Crystal record: MnCo2Pd8 (C2/m)

This crystal was built from MnCo2Ni8 (C2/m) by replacing Ni by Pd.

VASP relaxed the cell in PBEsol, with PBE PAW potentials (Mn_pv, Co, Pd), a 500 eV cutoff, Gaussian smearing of 0.1 eV. That geometry also served for r2SCAN (VASP). A copy was also relaxed with the machine-learned potential MACE-MPA-0.

Computing times, on virtual CPUs of a shared Intel Xeon server
Method | k-points | One run
PBEsol (VASP) | 8×6×8 | not given
r2SCAN (VASP) | 8×6×8 | not given
MACE-MPA-0 | n/a | 1 s on 1 CPU
PBEsol+DMFT (w2dynamics) | 10×6×10 | 31 min on 16 CPUs
One run is the wall time to compute the 11-atom cell from scratch, at fixed geometry with those k-points, plus any analysis of its bands, orbitals and charges, which differs between methods. DMFT's k-points and times are for primitive cells, which can have fewer atoms, and one run covers its bands and all the iterations of its loop.

The formation energy's elemental references include antiferromagnetic fcc Mn. The density of states is a broadened average over interpolated bands, and can be 20% or more from the value at the Fermi level itself. The spins were started parallel, and another order may lie lower.

The crystal is monoclinic (C2/m). Its primitive cell in extended XYZ format, in Å:
11
Lattice="0 3.8299 0 -1.5799 0 5.8153 6.8506 -1.9149 -0.041" pbc="T T T"
Mn 0 0 0
Co 3.144 0 2.135
Co 2.127 1.915 3.64
Pd 0.608 0 2.658
Pd 4.662 1.915 3.116
Pd 1.054 0 5.315
Pd 4.216 1.915 0.46
Pd 3.648 0 4.659
Pd 1.622 1.915 1.115
Pd 5.781 0 1.531
Pd -0.51 1.915 4.243

Property | PBEsol | MACE-MPA-0 | r2SCAN
Formation energy (eV/atom) | −0.031 | −0.064 | n/a
Spin moment per atom (μB) | 0.94 | n/a | 0.99
Volume per atom (Å³) | 13.85 | 14.68 | n/a
Bulk modulus (GPa) | n/a | 158 | n/a
Density of states within 0.4 eV of E_F (states/eV per atom) | 1.13 | n/a | 0.72

It has no band gap in PBEsol, and the states at the Fermi level are mainly Pd d and Co d. Dynamical mean-field theory (PBEsol+DMFT in w2dynamics; U = 7.3 eV and J = 0.88 eV on Co d; U = 6 eV and J = 0.76 eV on Mn d; U = 5.1 eV and J = 0.7 eV on Pd d) describes the paramagnet at 600 K. Such results depend on U and J. The paramagnet is a bad metal, in which d electrons of Mn and Co scatter too strongly to form quasiparticles, so it has no mass enhancement. It has unscreened d moments of up to 4.1 μB.

At 0 K, MACE-MPA-0 finds no imaginary vibration in a supercell of 44 atoms.